Relaxed structures: PtS

In PtS, every Pt atom was replaced by Ni or Pd. Each began in the structure of PtS, and the atoms and the lattice relaxed within its symmetry.

NiS (P42/mmc), relaxed in PBE (VASP):
{"group": "P4_2/mmc", "cell": {"a": 3.333, "c": 5.764}, "sites": [["Ni", "2c", 0, 0.5, 0], ["S", "2e", 0, 0, 0.25]]}

PdS (P42/mmc), relaxed in PBE (VASP):
{"group": "P4_2/mmc", "cell": {"a": 3.54, "c": 6.148}, "sites": [["Pd", "2c", 0, 0.5, 0], ["S", "2e", 0, 0, 0.25]]}

PdS (P42/mmc), held on the lattice of PtS, relaxed in PBE (VASP):
{"group": "P4_2/mmc", "cell": {"a": 3.53, "c": 6.108}, "sites": [["Pd", "2c", 0, 0.5, 0], ["S", "2e", 0, 0, 0.25]]}
